Relaxed structures: MgZn5S4Te2

One point defect at a time was put into MgZn5S4Te2: S vacancy (site 2 of 4); Zn vacancy (site 4 of 5); Zn vacancy (site 5 of 5). The perfect cell has 36 atoms. Its lattice was held, and the atoms relaxed.

A neutral S vacancy (site 2 of 4) in MgZn5S4Te2 (P3m1), 36-atom cell, relaxed in PBEsol (VASP):
35
Lattice="5.955 3.4381 0 5.955 -3.4381 0 0 0 -19.8621" pbc="T T T"
S 5.881 -1.207 -17.852
S 3.868 2.231 -17.908
S 7.852 2.257 -17.852
Zn 5.859 1.098 -17.176
Zn 9.836 1.084 -17.176
Zn 1.91 1.101 -17.118
Te 5.933 1.106 -14.563
Te 9.885 1.138 -14.564
Te 1.97 1.132 -14.514
Mg 3.963 -0.019 -13.15
Mg 7.926 -0.006 -13.15
Mg 5.91 3.406 -13.213
Te 6.111 -3.344 -10.452
Te 4.144 0.149 -10.37
Te 8.153 0.082 -10.37
Zn 6.128 -1.061 -9.301
Zn 2.141 -1.032 -9.301
Zn 10.158 -1.007 -9.142
S 6.142 -1.052 -7.002
S 2.158 -1.027 -7.002
S 10.197 -0.986 -6.827
Zn 4.16 0.089 -6.404
Zn 8.11 0.123 -6.404
Zn 6.313 -3.229 -5.833
S 3.918 0.013 -4.059
S 7.925 -0.05 -4.059
Zn 7.46 -2.568 -3.693
Zn 5.933 0.589 -3.199
Zn 9.43 1.408 -3.198
S 1.822 1.051 -1.217
S 5.853 1.09 -0.99
S 9.826 1.085 -0.99
Zn 3.772 2.177 -0.394
Zn 5.902 -1.243 -0.306
Zn 7.831 2.293 -0.306

A neutral Zn vacancy (site 4 of 5) in MgZn5S4Te2 (P3m1), 36-atom cell, spin-polarized, relaxed in PBEsol (VASP):
{"group": "P31m", "cell": {"a": 6.876, "c": 19.862}, "sites": [["Mg", "3c", 0, 0.6626, 0.3431], ["S", "1a", 0, 0, 0.1026], ["S", "1a", 0, 0, 0.6421], ["S", "2b", "1/3", "2/3", 0.1025], ["S", "2b", "1/3", "2/3", 0.6473], ["S", "3c", 0, 0.3332, 0.9501], ["S", "3c", 0, 0.6657, 0.7984], ["Te", "3c", 0, 0.3305, 0.2689], ["Te", "3c", 0, 0.7071, 0.4806], ["Zn", "1a", 0, 0, 0.9835], ["Zn", "2b", "1/3", "2/3", 0.5316], ["Zn", "2b", "1/3", "2/3", 0.9833], ["Zn", "3c", 0, 0.3324, 0.8311], ["Zn", "3c", 0, 0.3336, 0.1349], ["Zn", "3c", 0, 0.6806, 0.6797]]}

A neutral Zn vacancy (site 5 of 5) in MgZn5S4Te2 (P3m1), 36-atom cell, spin-polarized, relaxed in PBEsol (VASP):
{"group": "P31m", "cell": {"a": 6.876, "c": 19.862}, "sites": [["Mg", "3c", 0, 0.6664, 0.3383], ["S", "1a", 0, 0, 0.0975], ["S", "1a", 0, 0, 0.6499], ["S", "2b", "1/3", "2/3", 0.1016], ["S", "2b", "1/3", "2/3", 0.6504], ["S", "3c", 0, 0.345, 0.9531], ["S", "3c", 0, 0.6681, 0.8016], ["Te", "3c", 0, 0.3331, 0.2646], ["Te", "3c", 0, 0.6663, 0.4774], ["Zn", "1a", 0, 0, 0.5359], ["Zn", "2b", "1/3", "2/3", 0.5364], ["Zn", "2b", "1/3", "2/3", 0.9797], ["Zn", "3c", 0, 0.3246, 0.121], ["Zn", "3c", 0, 0.3334, 0.839], ["Zn", "3c", 0, 0.6673, 0.6869]]}
